Relaxed structures: Pd6Au5In

Films of Pd6Au5In with (001) faces were cut to different thicknesses. Each has the bulk's composition, and bare surfaces. Indices refer to the conventional cell of the ordered crystal (Immm). On the tetragonal axes of the simpler crystal in which In and Au aren't told apart, (001) is of the type {110}. The in-plane lattice was held at the bulk's, and all atoms relaxed.

Pd6Au5In (Immm), relaxed in PBEsol:
{"group": "Immm", "cell": {"a": 4.168, "b": 7.357, "c": 12.456}, "sites": [["Au", "2b", 0, 0.5, 0.5], ["Au", "4i", 0, 0, 0.1656], ["Au", "4j", 0, 0.5, 0.1702], ["In", "2c", 0, 0, 0.5], ["Pd", "4g", 0, 0.2535, 0], ["Pd", "8l", 0, 0.2481, 0.3342]]}

The (001) surface of Pd6Au5In (Immm), 6.2 Å film, relaxed in r2SCAN:
12
Lattice="7.2476 0 0 0 4.2609 0 0 0 17.239" pbc="T T F"
Au 0 2.13 6.426
Pd 1.775 0 6.571
Pd 5.473 0 6.571
Au 3.624 2.13 6.56
In 0 0 8.62
Au 3.624 0 8.62
Pd 1.744 2.13 8.62
Pd 5.504 2.13 8.62
Pd 1.775 0 10.668
Pd 5.473 0 10.668
Au 3.624 2.13 10.679
Au 0 2.13 10.813

The (001) surface of Pd6Au5In (Immm), 6.2 Å film, relaxed in PBEsol:
12
Lattice="7.3572 0 0 0 4.168 0 0 0 17.239" pbc="T T F"
Au 0 2.084 6.489
Pd 1.813 0 6.607
Pd 5.544 0 6.607
Au 3.679 2.084 6.587
In 0 0 8.62
Au 3.679 0 8.62
Pd 1.801 2.084 8.62
Pd 5.556 2.084 8.62
Pd 1.813 0 10.632
Pd 5.544 0 10.632
Au 0 2.084 10.75
Au 3.679 2.084 10.652

The (001) surface of Pd6Au5In (Immm), 12.5 Å film, relaxed in r2SCAN:
24
Lattice="7.2476 0 0 0 4.2609 0 0 0 23.467" pbc="T T F"
Au 0 2.13 6.363
Pd 1.784 0 6.52
Pd 5.464 0 6.52
Au 3.624 2.13 6.489
Pd 1.759 2.13 8.539
Pd 5.489 2.13 8.539
In 0 0 8.558
Au 3.624 0 8.573
Pd 1.788 0 10.663
Pd 5.459 0 10.663
Au 0 2.13 10.72
Au 3.624 2.13 10.652
Au 3.624 0 12.747
Au 0 0 12.815
Pd 1.835 2.13 12.804
Pd 5.412 2.13 12.804
Pd 1.865 0 14.928
Pd 5.382 0 14.928
Au 0 2.13 14.894
In 3.624 2.13 14.909
Pd 1.84 2.13 16.947
Pd 5.407 2.13 16.947
Au 0 0 16.978
Au 3.624 0 17.104

The (001) surface of Pd6Au5In (Immm), 12.5 Å film, relaxed in PBEsol:
24
Lattice="7.3572 0 0 0 4.168 0 0 0 23.467" pbc="T T F"
Au 0 2.084 6.483
Pd 1.821 0 6.622
Pd 5.537 0 6.622
Au 3.679 2.084 6.593
In 0 0 8.624
Au 3.679 0 8.636
Pd 1.804 2.084 8.607
Pd 5.554 2.084 8.607
Pd 1.824 0 10.692
Pd 5.533 0 10.692
Au 0 2.084 10.736
Au 3.679 2.084 10.681
Au 3.679 0 12.731
Au 0 0 12.786
Pd 1.855 2.084 12.775
Pd 5.503 2.084 12.775
Au 0 2.084 14.831
In 3.679 2.084 14.843
Pd 1.875 0 14.86
Pd 5.482 0 14.86
Pd 1.858 2.084 16.845
Pd 5.499 2.084 16.845
Au 0 0 16.874
Au 3.679 0 16.984

The (001) surface of Pd6Au5In (Immm), 18.7 Å film, relaxed in r2SCAN:
36
Lattice="7.2476 0 0 0 4.2609 0 0 0 29.695" pbc="T T F"
Au 0 2.13 6.295
Au 3.624 2.13 6.416
Pd 1.781 0 6.453
Pd 5.467 0 6.453
In 0 0 8.494
Au 3.624 0 8.501
Pd 1.761 2.13 8.475
Pd 5.486 2.13 8.475
Pd 1.79 0 10.591
Pd 5.457 0 10.591
Au 3.624 2.13 10.589
Au 0 2.13 10.653
Au 0 0 12.747
Au 3.624 0 12.677
Pd 1.832 2.13 12.746
Pd 5.416 2.13 12.746
Pd 1.857 0 14.847
Pd 5.391 0 14.847
Au 0 2.13 14.847
In 3.624 2.13 14.847
Au 0 0 16.948
Pd 1.832 2.13 16.949
Pd 5.416 2.13 16.949
Au 3.624 0 17.018
Au 0 2.13 19.042
Pd 1.79 0 19.104
Pd 5.457 0 19.104
Au 3.624 2.13 19.106
In 0 0 21.201
Au 3.624 0 21.194
Pd 1.761 2.13 21.22
Pd 5.486 2.13 21.22
Pd 1.781 0 23.242
Pd 5.467 0 23.242
Au 3.624 2.13 23.279
Au 0 2.13 23.4

The (001) surface of Pd6Au5In (Immm), 18.7 Å film, relaxed in PBEsol:
36
Lattice="7.3572 0 0 0 4.168 0 0 0 29.695" pbc="T T F"
Au 0 2.084 6.483
Pd 1.819 0 6.618
Pd 5.538 0 6.618
Au 3.679 2.084 6.589
In 0 0 8.623
Au 3.679 0 8.631
Pd 1.806 2.084 8.607
Pd 5.551 2.084 8.607
Pd 1.825 0 10.686
Pd 5.533 0 10.686
Au 0 2.084 10.735
Au 3.679 2.084 10.683
Au 3.679 0 12.726
Au 0 0 12.788
Pd 1.852 2.084 12.78
Pd 5.506 2.084 12.78
Pd 1.87 0 14.847
Pd 5.487 0 14.847
Au 0 2.084 14.847
In 3.679 2.084 14.847
Au 0 0 16.907
Pd 1.852 2.084 16.915
Pd 5.506 2.084 16.915
Au 3.679 0 16.969
Pd 1.825 0 19.009
Pd 5.533 0 19.009
Au 0 2.084 18.96
Au 3.679 2.084 19.012
In 0 0 21.072
Au 3.679 0 21.064
Pd 1.806 2.084 21.088
Pd 5.551 2.084 21.088
Pd 1.819 0 23.077
Pd 5.538 0 23.077
Au 3.679 2.084 23.106
Au 0 2.084 23.212
